Crystal record: Ni2TeSe3S3 (P31m)

Ni2TeSe3S3 was derived from Pd2TeSe6 (P-31m) by replacing Pd by Ni, then making a 1 + 1 superlattice of Se and S (0001) planes (on the ordered crystal's own axes).

Method
We optimised the atoms and lattice with plane-wave PBEsol in our DFT code, keeping the symmetry. We then ran the hybrid HSE06 (our DFT code) on the result.

Computing times, on virtual CPUs of a shared AMD EPYC server
Method | k-points | One run
PBEsol (our DFT code) | 7×6×6 | 53 s on 1 CPU
r2SCAN (GPAW) | 7×6×6 | not given
TASK (VASP) | 7×6×6 | not given
HSE06 (our DFT code) | 7×6×6 | 61 s on 8 CPUs
PBEsol+DMFT (w2dynamics) | 8×6×6 | not given
One run is the wall time to compute the 9-atom cell from scratch, at fixed geometry with those k-points, plus any analysis of its bands, orbitals and charges, which differs between methods. DMFT's k-points and times are for primitive cells, which can have fewer atoms, and one run covers its bands and all the iterations of its loop.

A machine-learned potential finds that this structure, once disturbed, distorts and gains at least 8 meV per atom. The properties listed below are for a state with no moment on Ni. The formation energy's elemental references include the S8 molecule. HSE06 tends to make a metal's bands too wide and its moments too large, so a GGA is often nearer to measurement. The density of states is a broadened average over interpolated bands, and can be 20% or more from the value at the Fermi level itself.

Structure
The crystal is trigonal (P31m). Its primitive cell in extended XYZ format, in Å:
9
Lattice="0 0 -4.7584 3.1459 -5.4489 0 -6.2919 0 0" pbc="T T T"
S 1.929 -3.341 -3.5
S -1.217 -2.108 -3.5
S -3.858 0 -3.5
Se 1.143 -1.979 -1.33
Se -2.003 -3.47 -1.33
Se -2.286 0 -1.33
Ni -3.146 -1.816 -4.709
Ni 0 -3.633 -4.709
Te 0 0 -4.643

Properties
Property | PBEsol | HSE06
Formation energy (eV/atom) | −0.159 | n/a
Volume per atom (Å³) | 18.13 | n/a
Bulk modulus (GPa) | 66 | n/a
Density of states within 0.4 eV of E_F (states/eV per atom) | 0.54 | 0.39
Shear modulus (GPa) | 24 | n/a
Debye temperature from elasticity (K) | 256 | n/a

It has no band gap in PBEsol, and the states at the Fermi level are mainly S p, Ni d and Se p. It has none in HSE06 either. The machine-learned potential MACE-MPA-0 has no result, as it relaxes the crystal to another structure. Dynamical mean-field theory (PBEsol+DMFT in w2dynamics; U = 8.5 eV and J = 0.93 eV on Ni d; a static U of 3 eV on S p and 3 eV on Se p and 2 eV on Te p) describes the paramagnet at 600 K. Such results depend on U and J, and some true Mott insulators stay metals. The paramagnet is a Fermi liquid. It has a mass enhancement of 1.2 and no large unscreened d moment.

Stability
At 0 K, PBEsol finds no imaginary vibration at the zone centre.